Relaxed structures: C2H12Ga2N2

Hydrostatic pressure was applied to C2H12Ga2N2. The atoms and the lattice relaxed at each pressure.

C2H12Ga2N2 (P21/c), relaxed in r2SCAN+D3(BJ):
{"group": "P2_1/c", "cell": {"a": 4.944, "b": 7.105, "c": 10.725, "beta": 116.33}, "sites": [["C", "4e", 0.4661, 0.7399, 0.9568], ["Ga", "4e", 0.2115, 0.543, 0.8239], ["H", "4e", 0.0858, 0.501, 0.1612], ["H", "4e", 0.1589, 0.5609, 0.6695], ["H", "4e", 0.3205, 0.2416, 0.0489], ["H", "4e", 0.3446, 0.6753, 0.1135], ["H", "4e", 0.3469, 0.6257, 0.4289], ["H", "4e", 0.3582, 0.1932, 0.8327], ["N", "4e", 0.4605, 0.1948, 0.3955]]}

C2H12Ga2N2 (P21/c), relaxed in r2SCAN+rVV10:
{"group": "P2_1/c", "cell": {"a": 4.933, "b": 7.087, "c": 10.719, "beta": 116.38}, "sites": [["C", "4e", 0.4684, 0.7402, 0.9565], ["Ga", "4e", 0.2119, 0.5427, 0.8238], ["H", "4e", 0.0865, 0.5003, 0.1609], ["H", "4e", 0.1574, 0.56, 0.6687], ["H", "4e", 0.3167, 0.2424, 0.0488], ["H", "4e", 0.3439, 0.6768, 0.1128], ["H", "4e", 0.3497, 0.6245, 0.428], ["H", "4e", 0.357, 0.1917, 0.8328], ["N", "4e", 0.4598, 0.1958, 0.3957]]}

C2H12Ga2N2 (P21/c), relaxed in HSE06+D3(BJ):
{"group": "P2_1/c", "cell": {"a": 4.924, "b": 7.136, "c": 10.758, "beta": 116.15}, "sites": [["C", "4e", 0.4663, 0.7387, 0.9578], ["Ga", "4e", 0.2127, 0.5427, 0.8248], ["H", "4e", 0.0907, 0.5004, 0.163], ["H", "4e", 0.1631, 0.5613, 0.6707], ["H", "4e", 0.3207, 0.2426, 0.0489], ["H", "4e", 0.345, 0.6757, 0.1139], ["H", "4e", 0.3458, 0.6278, 0.4294], ["H", "4e", 0.357, 0.1942, 0.8337], ["N", "4e", 0.4605, 0.1947, 0.3961]]}

C2H12Ga2N2 (P21/c), at 2 GPa, relaxed in r2SCAN+D3(BJ):
{"group": "P2_1/c", "cell": {"a": 4.832, "b": 6.913, "c": 9.805, "beta": 115.04}, "sites": [["C", "4e", 0.4644, 0.7458, 0.953], ["Ga", "4e", 0.1997, 0.5435, 0.8152], ["H", "4e", 0.0912, 0.0004, 0.6563], ["H", "4e", 0.1247, 0.5603, 0.6447], ["H", "4e", 0.3235, 0.2337, 0.0592], ["H", "4e", 0.3426, 0.6167, 0.427], ["H", "4e", 0.3484, 0.1864, 0.819], ["H", "4e", 0.3529, 0.676, 0.128], ["N", "4e", 0.452, 0.1981, 0.3861]]}

C2H12Ga2N2 (P21/c), at 2 GPa, relaxed in r2SCAN+rVV10:
{"group": "P2_1/c", "cell": {"a": 4.836, "b": 6.907, "c": 9.789, "beta": 115.01}, "sites": [["C", "4e", 0.4658, 0.7458, 0.9526], ["Ga", "4e", 0.2001, 0.5433, 0.815], ["H", "4e", 0.0901, 0.0004, 0.6556], ["H", "4e", 0.1235, 0.5598, 0.6437], ["H", "4e", 0.3215, 0.2348, 0.0595], ["H", "4e", 0.345, 0.616, 0.4261], ["H", "4e", 0.3479, 0.1855, 0.819], ["H", "4e", 0.3528, 0.677, 0.1277], ["N", "4e", 0.4516, 0.1987, 0.3861]]}

C2H12Ga2N2 (P21/c), at 2 GPa, relaxed in HSE06+D3(BJ):
{"group": "P2_1/c", "cell": {"a": 4.811, "b": 6.928, "c": 9.839, "beta": 115.09}, "sites": [["C", "4e", 0.464, 0.7454, 0.9541], ["Ga", "4e", 0.2004, 0.5433, 0.8157], ["H", "4e", 0.0969, 0.001, 0.6587], ["H", "4e", 0.1267, 0.5606, 0.6451], ["H", "4e", 0.3238, 0.2334, 0.0587], ["H", "4e", 0.34, 0.6181, 0.4272], ["H", "4e", 0.3477, 0.1869, 0.8199], ["H", "4e", 0.3524, 0.6764, 0.1276], ["N", "4e", 0.4524, 0.1983, 0.3868]]}

C2H12Ga2N2 (P21/c), at 4 GPa, relaxed in r2SCAN+D3(BJ):
{"group": "P2_1/c", "cell": {"a": 4.757, "b": 6.774, "c": 9.412, "beta": 114.31}, "sites": [["C", "4e", 0.4638, 0.7497, 0.9517], ["Ga", "4e", 0.194, 0.544, 0.8117], ["H", "4e", 0.094, 0.0003, 0.6524], ["H", "4e", 0.1087, 0.5618, 0.6342], ["H", "4e", 0.3232, 0.2286, 0.0634], ["H", "4e", 0.34, 0.6105, 0.4265], ["H", "4e", 0.3461, 0.1813, 0.8124], ["H", "4e", 0.3542, 0.6759, 0.1344], ["N", "4e", 0.4493, 0.2005, 0.3816]]}

C2H12Ga2N2 (P21/c), at 4 GPa, relaxed in rVV10:
{"group": "P2_1/c", "cell": {"a": 4.774, "b": 6.865, "c": 9.479, "beta": 114.29}, "sites": [["C", "4e", 0.4626, 0.7487, 0.4524], ["Ga", "4e", 0.1915, 0.5466, 0.8101], ["H", "4e", 0.0998, 0.0019, 0.6545], ["H", "4e", 0.1078, 0.5608, 0.6318], ["H", "4e", 0.3235, 0.2265, 0.0625], ["H", "4e", 0.3379, 0.6102, 0.4282], ["H", "4e", 0.35, 0.1842, 0.8108], ["H", "4e", 0.3502, 0.6716, 0.1335], ["N", "4e", 0.4518, 0.199, 0.3817]]}

C2H12Ga2N2 (P21/c), at 4 GPa, relaxed in r2SCAN+rVV10:
{"group": "P2_1/c", "cell": {"a": 4.76, "b": 6.768, "c": 9.409, "beta": 114.28}, "sites": [["C", "4e", 0.4648, 0.7498, 0.9514], ["Ga", "4e", 0.1944, 0.5437, 0.8117], ["H", "4e", 0.0931, 0.0002, 0.6517], ["H", "4e", 0.1078, 0.5613, 0.6337], ["H", "4e", 0.3217, 0.2293, 0.0636], ["H", "4e", 0.3416, 0.6099, 0.4257], ["H", "4e", 0.3461, 0.1805, 0.8125], ["H", "4e", 0.3537, 0.6766, 0.1341], ["N", "4e", 0.4493, 0.2011, 0.3818]]}

C2H12Ga2N2 (P21/c), at 4 GPa, relaxed in HSE06+D3(BJ):
{"group": "P2_1/c", "cell": {"a": 4.735, "b": 6.775, "c": 9.427, "beta": 114.35}, "sites": [["C", "4e", 0.4634, 0.7499, 0.9525], ["Ga", "4e", 0.1947, 0.5437, 0.8121], ["H", "4e", 0.0991, 0.0012, 0.6542], ["H", "4e", 0.1094, 0.5616, 0.6341], ["H", "4e", 0.3235, 0.2273, 0.063], ["H", "4e", 0.3369, 0.6111, 0.4266], ["H", "4e", 0.3456, 0.1813, 0.8131], ["H", "4e", 0.3534, 0.6765, 0.134], ["N", "4e", 0.4498, 0.2011, 0.3823]]}

C2H12Ga2N2 (P21/c), at 8 GPa, relaxed in r2SCAN+D3(BJ):
{"group": "P2_1/c", "cell": {"a": 4.631, "b": 6.571, "c": 9.029, "beta": 113.56}, "sites": [["C", "4e", 0.4658, 0.7455, 0.4495], ["Ga", "4e", 0.1885, 0.5435, 0.8083], ["H", "4e", 0.0907, 0.5617, 0.6239], ["H", "4e", 0.0974, 0.5002, 0.1469], ["H", "4e", 0.3159, 0.224, 0.0668], ["H", "4e", 0.3396, 0.6019, 0.4234], ["H", "4e", 0.3473, 0.1724, 0.8068], ["H", "4e", 0.3493, 0.677, 0.138], ["N", "4e", 0.4488, 0.2053, 0.3784]]}

C2H12Ga2N2 (P21/c), at 8 GPa, relaxed in rVV10:
{"group": "P2_1/c", "cell": {"a": 4.655, "b": 6.654, "c": 9.11, "beta": 113.51}, "sites": [["C", "4e", 0.4657, 0.7441, 0.4495], ["Ga", "4e", 0.1869, 0.5456, 0.8069], ["H", "4e", 0.0908, 0.5595, 0.6221], ["H", "4e", 0.1013, 0.0016, 0.6481], ["H", "4e", 0.3154, 0.2229, 0.0665], ["H", "4e", 0.3393, 0.6015, 0.4241], ["H", "4e", 0.3457, 0.6742, 0.136], ["H", "4e", 0.3508, 0.1745, 0.8065], ["N", "4e", 0.4511, 0.2044, 0.3794]]}

C2H12Ga2N2 (P21/c), at 8 GPa, relaxed in r2SCAN+rVV10:
{"group": "P2_1/c", "cell": {"a": 4.637, "b": 6.569, "c": 9.028, "beta": 113.5}, "sites": [["C", "4e", 0.4661, 0.7454, 0.4495], ["Ga", "4e", 0.1887, 0.5434, 0.8083], ["H", "4e", 0.0904, 0.562, 0.6237], ["H", "4e", 0.0969, 0.5003, 0.1464], ["H", "4e", 0.3157, 0.2239, 0.067], ["H", "4e", 0.3399, 0.6015, 0.4234], ["H", "4e", 0.3473, 0.172, 0.8067], ["H", "4e", 0.3495, 0.6771, 0.1382], ["N", "4e", 0.4487, 0.2055, 0.3783]]}

C2H12Ga2N2 (P21/c), at 8 GPa, relaxed in HSE06+D3(BJ):
{"group": "P2_1/c", "cell": {"a": 4.617, "b": 6.555, "c": 9.014, "beta": 113.49}, "sites": [["C", "4e", 0.4652, 0.7446, 0.4502], ["Ga", "4e", 0.189, 0.5432, 0.8087], ["H", "4e", 0.0902, 0.562, 0.6232], ["H", "4e", 0.1014, 0.0007, 0.6475], ["H", "4e", 0.3174, 0.2217, 0.0673], ["H", "4e", 0.336, 0.6017, 0.4237], ["H", "4e", 0.3461, 0.1716, 0.807], ["H", "4e", 0.3499, 0.6782, 0.1384], ["N", "4e", 0.4487, 0.2063, 0.3787]]}
